Magnetic moments of CaVSi2O7 (Cmcm)

The starting structure is that of SrTiSi2O7 (Cmcm), with Ti replaced by V, and Sr replaced by Ca.

VASP relaxed the atoms and the lattice in PBE+U, with PBE PAW potentials (O, Si, Ca_pv, V_pv), a 520 eV cutoff, Gaussian smearing of 0.05 eV, U = 3.25 eV on V d and 5×5×3 k-points along the computed cell's own vectors. r2SCAN was run once at that geometry, with no U, from the same starting spins. The spins are collinear and spin–orbit coupling is left out, so no moment has an orbital part. An atom's moment is the part within a sphere round it, so the atoms' moments needn't add up to the cell's. In a test, such moments on V to Ni lay typically 0.2 to 0.4 μB from measured ordered moments. In a test, a search of spin orders like the one below ended with antiparallel spins for three in four known antiferromagnets, and with parallel ones for seven in eight ferromagnets.

Computing times, on virtual CPUs of a shared server
Method | k-points | Work | Runs | Total CPU time
PBE+U (VASP) | 5×5×3 | 1 cell of 22 atoms, relaxed | 3 | 70 min
r2SCAN (VASP) | 5×5×3 | 1 cell of 22 atoms, fixed geometry | 1 | 78 min
A total includes any relaxation, mostly from another method's geometry, and further runs for band edges, spin states, other properties or references, whose cells and meshes can differ.

A machine-learned potential finds that the relaxed structure, once disturbed, distorts and gains about 10 meV per atom or more. The PBE+U formation energy is against the pure elements, each relaxed by the same method but with no U on V. It includes the fitted corrections of Wang et al. (2021) that the Materials Project uses: −0.687 eV for each O and −1.700 eV for each V. In a test on known compounds, such values lay typically 0.05 eV per atom from measured enthalpies, and over 0.18 in one case of ten. It doesn't show whether the crystal is stable against other compounds.

The crystal is orthorhombic (Cmcm). Its 22-atom cell in JSON:
{"lattice_angstrom": [[2.6727, -7.1931, 0.0], [2.6727, 7.1931, 0.0], [0.0, 0.0, 7.0479]], "species": ["O", "O", "O", "O", "O", "O", "O", "O", "O", "O", "O", "O", "O", "O", "Si", "Si", "Si", "Si", "Ca", "Ca", "V", "V"], "fractional": [[0.6426, 0.3574, 0.75], [0.993, 0.007, 0.25], [0.4023, 0.0888, 0.0603], [0.4023, 0.0888, 0.4397], [0.0888, 0.4023, 0.9397], [0.3574, 0.6426, 0.25], [0.5977, 0.9112, 0.9397], [0.9112, 0.5977, 0.0603], [0.5, 0.5, 0.5], [0.5977, 0.9112, 0.5603], [0.9112, 0.5977, 0.4397], [0.007, 0.993, 0.75], [0.0888, 0.4023, 0.5603], [0.5, 0.5, 0.0], [0.389, 0.611, 0.476], [0.389, 0.611, 0.024], [0.611, 0.389, 0.976], [0.611, 0.389, 0.524], [0.2009, 0.7991, 0.75], [0.7991, 0.2009, 0.25], [0.1081, 0.8919, 0.25], [0.8919, 0.1081, 0.75]]}

Spin moments in μB, in the same order of atoms:
PBE+U: 0.00 −0.11 0.00 0.00 0.00 0.00 0.00 0.00 0.00 0.00 0.00 −0.11 0.00 0.00 0.00 0.00 0.00 0.00 0.01 0.01 1.06 1.06
r2SCAN: 0.00 −0.13 0.00 0.00 0.00 0.00 0.00 0.00 0.00 0.00 0.00 −0.13 0.00 0.00 0.00 0.00 0.00 0.00 0.01 0.01 1.05 1.05

Net spin moment of the 22-atom cell: PBE+U gives 2.00 μB, r2SCAN gives 1.99 μB
Formation energy: PBE+U gives −3.097 eV/atom
Volume: PBE+U gives 12.32 Å³ per atom

In PBE+U the state given has parallel spins, and a gap at the computed k-points. Its spins started with sizes of 3 μB on V. The crystal was first relaxed from a start with parallel spins, and one other pattern of signs was then tried at that geometry. The first state is the one given. The other had antiparallel spins that cancel, and lay within 1 meV per atom of V of it, above or below. So small a difference leaves the true order open. The relaxation kept the symmetry of the atoms and their starting spins. Any distortions of under 0.02 Å were then averaged out.